Orthorhombic SrLa2Mg3Pd6Hg3 from first principles

SrLa2Mg3Pd6Hg3 was built from SrMgPd2Zn (I-4m2) by replacing Zn by Hg, then replacing 66.7% of the Sr by La in an ordered pattern.

Method
r2SCAN: meta-GGA DFT (our DFT code), gave the structure
HSE06: hybrid DFT (our DFT code), at the r2SCAN geometry
PBEsol: plane-wave DFT (our DFT code), relaxed for itself
SevenNet-0: machine-learned potential, relaxed for itself

Computing times, on virtual CPUs of a shared AMD EPYC server
Method | k-points | One run
r2SCAN (our DFT code) | 6×6×6 | 2.4 min on 2 CPUs
r2SCAN (VASP) | 6×6×6 | not given
PBEsol (our DFT code) | 6×6×6 | 3 min on 1 CPU
mBEEF (VASP) | 6×6×6 | not given
HSE06 (our DFT code) | 6×6×6 | 2.2 min on 16 CPUs
SevenNet-0 | n/a | under 1 s on 1 CPU
One run is the wall time to compute the 15-atom cell from scratch, at fixed geometry with those k-points, plus any analysis of its bands, orbitals and charges, which differs between methods.

HSE06 tends to make a metal's bands too wide and its moments too large, so a GGA is often nearer to measurement. The density of states is a broadened average over interpolated bands, and can be 20% or more from the value at the Fermi level itself.

Structure
The crystal is orthorhombic, F222 (No. 22), with a = 5.844 Å, b = 12.764 Å, c = 17.542 Å. Its sites are Mg 4d (1/4, 1/4, 3/4), 8h (1/4, 1/4, 0.0831); Hg 4c (1/4, 1/4, 1/4), 8h (1/4, 1/4, 0.5840); La 8g (0, 0, 0.3340); Sr 4a (0, 0, 0); Pd 16k (0.002, 0.1041, 0.8297), 8f (0, 0.3948, 0).

Properties
Formation energy (eV/atom): r2SCAN gives −0.625, PBEsol gives −0.594, SevenNet-0 gives −0.627
Volume per atom (Å³): r2SCAN gives 21.81, PBEsol gives 21.20, SevenNet-0 gives 22.15
Bulk modulus (GPa): SevenNet-0 gives 72
Density of states within 0.4 eV of E_F (states/eV per atom): r2SCAN gives 0.47, HSE06 gives 0.41, PBEsol gives 0.49

It has no band gap in r2SCAN. It has none in HSE06 either.

Stability
At 0 K, SevenNet-0 finds no imaginary vibration in a supercell of 60 atoms. Its r2SCAN energy of mixing from SrMgPd2Hg and LaMgPd2Hg in the I-4m2 structure is +4 meV/atom.